Crystal record: CuZnAlO3 (P3m1)

The starting structure is that of Mg2ZnO3 (P-3m1), with Mg replaced by equal parts of Cu and Al in one ordered arrangement.

Method
We optimised the atoms and lattice with plane-wave r2SCAN+D3(BJ) in VASP, keeping the symmetry. We then ran the hybrid HSE06+D3(BJ) (VASP) and LDA+U (GPAW; U = 5.0 eV on Cu 3d) on the result. For comparison we relaxed it with rev-vdW-DF2 (VASP).

Computing times, on virtual CPUs of a shared Intel Xeon server
Method | k-points | One run
r2SCAN+D3(BJ) (VASP) | 14×14×4 | not given
r2SCAN+D3(BJ) (GPAW) | 14×14×4 | 5 min on 8 CPUs
rev-vdW-DF2 (VASP) | 14×14×4 | not given
LDA+U (GPAW) | 14×14×4 | 4.1 min on 2 CPUs
v2-sregTM (VASP) | 14×14×4 | not given
r2SCAN+rVV10 (VASP) | 14×14×4 | not given
HSE06+D3(BJ) (VASP) | 8×8×3 | not given
One run is the wall time to compute the 6-atom cell from scratch, at fixed geometry with those k-points, plus any analysis of its bands, orbitals and charges, which differs between methods.

A machine-learned potential finds that this structure, once disturbed, distorts and gains at least 238 meV per atom. The density of states is a broadened average over interpolated bands, and can be 20% or more from the value at the Fermi level itself.

Properties
Band gap (eV): r2SCAN+D3(BJ) gives 0.21, HSE06+D3(BJ) gives 1.65, rev-vdW-DF2 gives 0.00, LDA+U gives 0.67
Formation energy (eV/atom): r2SCAN+D3(BJ) gives −1.837, rev-vdW-DF2 gives −1.753
Volume per atom (Å³): r2SCAN+D3(BJ) gives 9.53, rev-vdW-DF2 gives 9.85
Density of states at E_F (states/eV per atom): rev-vdW-DF2 gives 0.53

Local-orbital optB88-vdW in the program SIESTA disagrees on the density of states at E_F, giving 0.34 states/eV per atom. RPA@r2SCAN in the program VASP has no result, as it didn't converge within the allowed steps.

Structure
{"space_group": "P3m1 (No. 156)", "abc_angstrom": [2.882, 2.882, 7.953], "angles": [90, 90, 120], "sites": [["O", "1b", 0.3333, 0.6667, 0.1955], ["O", "1c", 0.6667, 0.3333, 0.8621], ["O", "1a", 0, 0, 0.4414], ["Al", "1c", 0.6667, 0.3333, 0.3309], ["Cu", "1b", 0.3333, 0.6667, 0.6772], ["Zn", "1a", 0, 0, 0.9928]]}